Relaxed structures: Cu2HgSiTe4

The amount of Pd in Cu2HgSiTe4 was varied, by putting it in place of one Cu atom in cells of 32 and 16 atoms. In each cell the atoms and the lattice relaxed.

Pd substituting for Cu in Cu2HgSiTe4 (I-42m), 12.5% Pd, relaxed in r2SCAN (our DFT code):
{"group": "I-4", "cell": {"a": 8.686, "c": 23.878}, "sites": [["Cu", "2a", 0, 0, 0], ["Cu", "2b", 0, 0, 0.5], ["Cu", "2c", 0, 0.5, 0.25], ["Cu", "4e", 0, 0, 0.2502], ["Cu", "4f", 0, 0.5, 0.5023], ["Hg", "8g", 0.2474, 0.2515, 0.3754], ["Pd", "2d", 0, 0.5, 0.75], ["Si", "8g", 0.2472, 0.7503, 0.3757], ["Te", "8g", 0.0193, 0.2463, 0.691], ["Te", "8g", 0.0204, 0.7476, 0.4441], ["Te", "8g", 0.0207, 0.7512, 0.9417], ["Te", "8g", 0.022, 0.2504, 0.1925]]}

Pd substituting for Cu in Cu2HgSiTe4 (I-42m), 12.5% Pd, relaxed in PBEsol (our DFT code):
{"group": "I-4", "cell": {"a": 8.606, "c": 23.707}, "sites": [["Cu", "2a", 0, 0, 0], ["Cu", "2b", 0, 0, 0.5], ["Cu", "2c", 0, 0.5, 0.25], ["Cu", "4e", 0, 0, 0.2499], ["Cu", "4f", 0, 0.5, 0.5024], ["Hg", "8g", 0.247, 0.2522, 0.3755], ["Pd", "2d", 0, 0.5, 0.75], ["Si", "8g", 0.2473, 0.7507, 0.3757], ["Te", "8g", 0.017, 0.2462, 0.6916], ["Te", "8g", 0.0189, 0.7513, 0.9422], ["Te", "8g", 0.019, 0.7476, 0.4448], ["Te", "8g", 0.0207, 0.2504, 0.1932]]}

Pd substituting for Cu in Cu2HgSiTe4 (I-42m), 12.5% Pd, relaxed in LDA (SIESTA):
{"group": "I-4", "cell": {"a": 8.59, "c": 23.695}, "sites": [["Cu", "2a", 0, 0, 0], ["Cu", "2b", 0, 0, 0.5], ["Cu", "2c", 0, 0.5, 0.25], ["Cu", "4e", 0, 0, 0.2497], ["Cu", "4f", 0, 0.5, 0.5027], ["Hg", "8g", 0.2475, 0.7482, 0.1246], ["Pd", "2d", 0, 0.5, 0.75], ["Si", "8g", 0.2461, 0.7505, 0.3758], ["Te", "8g", 0.0161, 0.246, 0.6913], ["Te", "8g", 0.0165, 0.7473, 0.4446], ["Te", "8g", 0.0183, 0.7516, 0.9419], ["Te", "8g", 0.0194, 0.2505, 0.1929]]}

Pd substituting for Cu in Cu2HgSiTe4 (I-42m), 25% Pd, relaxed in r2SCAN (our DFT code):
16
Lattice="-3.0629 3.0779 6.0077 3.0629 -3.0779 6.0077 6.1154 6.1454 0" pbc="T T T"
Te 1.63 1.689 1.585
Te 4.458 4.48 1.638
Cu 3.055 6.148 3.017
Te -1.388 1.399 4.398
Te 4.719 1.461 4.394
Te 7.517 4.679 4.394
Te 1.383 4.752 4.398
Si 6.104 0.03 6.002
Hg 3.052 3.092 6.015
Si 6.132 6.11 6.002
Hg 3.059 9.204 6.015
Te 1.428 1.384 7.593
Te 4.715 4.738 7.646
Cu 3.06 -0.003 9.006
Pd -0.003 3.075 9.01
Cu 3.055 6.148 9.002

Pd substituting for Cu in Cu2HgSiTe4 (I-42m), 25% Pd, relaxed in PBEsol (our DFT code):
16
Lattice="-3.037 3.0505 5.963 3.037 -3.0505 5.963 6.0605 6.0876 0" pbc="T T T"
Te 1.599 1.658 1.588
Te 4.422 4.446 1.643
Cu -0.003 3.047 2.982
Cu 3.027 6.091 2.997
Te 4.666 1.458 4.346
Te 7.461 4.623 4.346
Te -1.385 1.396 4.353
Te 1.378 4.698 4.353
Si 6.044 0.026 5.958
Hg 3.031 3.07 5.969
Si 6.084 6.054 5.958
Hg 3.023 9.112 5.969
Te 1.431 1.386 7.551
Te 4.669 4.686 7.606
Pd -0.003 3.047 8.939
Cu 3.027 6.091 8.926

Pd substituting for Cu in Cu2HgSiTe4 (I-42m), 25% Pd, relaxed in HSE06 (our DFT code):
16
Lattice="-3.0626 3.0727 6.0151 3.0626 -3.0727 6.0151 6.1345 6.1546 0" pbc="T T T"
Hg 6.129 6.144 0.008
Te 1.643 1.682 1.571
Te 4.465 4.48 1.609
Cu 0.002 3.075 3.011
Cu 6.132 3.08 3.007
Cu 3.07 6.152 3.025
Te -1.389 1.399 4.427
Te 4.727 1.444 4.41
Te 7.537 4.715 4.41
Te 1.394 4.751 4.427
Si 6.114 0.027 6.011
Hg 3.073 3.088 6.024
Si 6.151 6.132 6.011
Te 1.424 1.396 7.586
Te 4.737 4.752 7.625
Pd 0.002 3.075 9.016

Pd substituting for Cu in Cu2HgSiTe4 (I-42m), 25% Pd, relaxed in LDA (SIESTA):
16
Lattice="-3.0271 3.0482 5.963 3.0271 -3.0482 5.963 6.0411 6.0832 0" pbc="T T T"
Te 1.592 1.662 1.583
Te 4.42 4.46 1.635
Cu -0.003 3.045 2.991
Cu 3.017 6.087 3.001
Te 4.632 1.475 4.35
Te 7.456 4.601 4.35
Te -1.382 1.396 4.36
Te 1.376 4.694 4.36
Si 6.022 0.044 5.955
Hg 3.001 3.073 5.974
Si 6.067 6.033 5.955
Hg 3.033 9.1 5.974
Te 1.428 1.38 7.546
Te 4.642 4.665 7.598
Pd -0.003 3.045 8.931
Cu 3.017 6.087 8.917
